Relaxed structures: SmCoSb2

Films of SmCoSb2 with (100) faces were cut to different thicknesses. Each has the bulk's composition, and bare surfaces. The in-plane lattice was held at the bulk's, and all atoms relaxed.

SmCoSb2 (P4/nmm), spin-polarized, relaxed in PBEsol:
{"group": "P4/nmm", "origin": 2, "cell": {"a": 4.279, "c": 9.768}, "sites": [["Co", "2a", 0.25, 0.75, 0], ["Sb", "2b", 0.25, 0.75, 0.5], ["Sb", "2c", 0.25, 0.25, 0.1347], ["Sm", "2c", 0.25, 0.25, 0.7566]]}

SmCoSb2 (P4/nmm), spin-polarized, relaxed in r2SCAN:
{"group": "P4/nmm", "origin": 2, "cell": {"a": 4.37, "c": 10.029}, "sites": [["Co", "2a", 0.25, 0.75, 0], ["Sb", "2b", 0.25, 0.75, 0.5], ["Sb", "2c", 0.25, 0.25, 0.1264], ["Sm", "2c", 0.25, 0.25, 0.7582]]}

The (100) surface of SmCoSb2 (P4/nmm), 4.3 Å film, spin-polarized, relaxed in PBEsol:
8
Lattice="4.2789 0 0 0 9.768 0 0 0 15.1397" pbc="T T F"
Sb 0 0.959 6.002
Sb 2.139 4.89 6.586
Sm 0 7.533 6.834
Co 2.139 0.019 6.872
Sm 2.139 2.235 8.306
Co 0 9.749 8.268
Sb 0 4.878 8.554
Sb 2.139 8.809 9.138

The (100) surface of SmCoSb2 (P4/nmm), 4.3 Å film, spin-polarized, relaxed in r2SCAN (doubtful):
8
Lattice="4.3701 0 0 0 10.0333 0 0 0 15.1397" pbc="T T F"
Sb 0 0.88 5.904
Sb 2.185 5.029 6.576
Sm 0 7.608 6.821
Co 2.185 0.066 6.933
Co 0 9.967 8.207
Sm 2.185 2.425 8.319
Sb 0 5.004 8.563
Sb 2.185 9.154 9.236

The (100) surface of SmCoSb2 (P4/nmm), 6.4 Å film, spin-polarized, relaxed in PBEsol:
12
Lattice="4.2789 0 0 0 9.768 0 0 0 17.2793" pbc="T T F"
Sb 2.139 5.102 6.439
Sm 0 7.53 6.352
Sb 0 1.105 6.568
Co 2.139 0.11 7.301
Sm 2.139 2.609 8.64
Sb 0 5.044 8.64
Sb 2.139 7.849 8.64
Co 0 9.466 8.64
Co 2.139 0.11 9.979
Sb 0 1.105 10.711
Sb 2.139 5.102 10.84
Sm 0 7.53 10.928

The (100) surface of SmCoSb2 (P4/nmm), 8.6 Å film, spin-polarized, relaxed in PBEsol:
16
Lattice="4.2789 0 0 0 9.768 0 0 0 19.419" pbc="T T F"
Sb 0 1.068 6.382
Sb 2.139 5.04 6.503
Sm 0 7.627 6.485
Co 2.139 9.751 6.966
Sm 2.139 2.443 8.383
Sb 0 5.052 8.48
Co 0 9.669 8.645
Sb 2.139 8.282 8.878
Sb 0 1.486 10.541
Co 2.139 0.099 10.774
Sb 2.139 4.716 10.939
Sm 0 7.325 11.036
Co 0 0.017 12.453
Sm 2.139 2.141 12.934
Sb 0 4.728 12.916
Sb 2.139 8.7 13.037
